Relaxed structures: InGa2AlO6

The Ga and In atoms of InGa2AlO6 were arranged in different patterns on the sites that they share. All patterns used one cell of 20 atoms with 6 of these sites, and the atoms and the lattice relaxed.

InGa2AlO6 (R3), R3 order with 100% unlike pairs, relaxed in PBE (VASP):
{"group": "R3", "cell": {"a": 5.132, "c": 13.82}, "sites": [["Al", "3a", 0, 0, 0.6514], ["Ga", "3a", 0, 0, 0.352], ["Ga", "3a", 0, 0, 0.861], ["In", "3a", 0, 0, 0.1384], ["O", "9b", 0.0082, 0.3241, 0.2535], ["O", "9b", 0.061, 0.693, 0.4122]]}

InGa2AlO6 (R3), R3 order with 50% unlike pairs, relaxed in PBE (VASP):
{"group": "R3", "cell": {"a": 5.135, "c": 27.402}, "sites": [["Al", "3a", 0, 0, 0.3241], ["Al", "3a", 0, 0, 0.825], ["Ga", "3a", 0, 0, 0.0702], ["Ga", "3a", 0, 0, 0.5751], ["Ga", "3a", 0, 0, 0.6776], ["Ga", "3a", 0, 0, 0.9301], ["In", "3a", 0, 0, 0.1825], ["In", "3a", 0, 0, 0.4321], ["O", "9b", 0.0304, 0.6852, 0.2914], ["O", "9b", 0.0338, 0.3594, 0.0374], ["O", "9b", 0.0565, 0.7154, 0.7907], ["O", "9b", 0.0682, 0.3626, 0.5416]]}

InGa2AlO6 (R3), R3 order with 46% unlike pairs, relaxed in PBE (VASP):
{"group": "R3", "cell": {"a": 5.149, "c": 27.544}, "sites": [["Al", "3a", 0, 0, 0.1768], ["Al", "3a", 0, 0, 0.6739], ["Ga", "3a", 0, 0, 0.0696], ["Ga", "3a", 0, 0, 0.3195], ["Ga", "3a", 0, 0, 0.5712], ["Ga", "3a", 0, 0, 0.9303], ["In", "3a", 0, 0, 0.4262], ["In", "3a", 0, 0, 0.8232], ["O", "9b", 0.0035, 0.2993, 0.6263], ["O", "9b", 0.0043, 0.6503, 0.5447], ["O", "9b", 0.0056, 0.6547, 0.0384], ["O", "9b", 0.0073, 0.2784, 0.127]]}

InGa2AlO6 (R3), R3 order with 42% unlike pairs, relaxed in PBE (VASP):
{"group": "R3", "cell": {"a": 5.143, "c": 13.65}, "sites": [["Al", "3a", 0, 0, 0.6474], ["Ga", "3a", 0, 0, 0.1473], ["Ga", "3a", 0, 0, 0.8578], ["In", "3a", 0, 0, 0.3638], ["O", "9b", 0.0045, 0.3585, 0.9133], ["O", "9b", 0.0312, 0.6305, 0.4146]]}
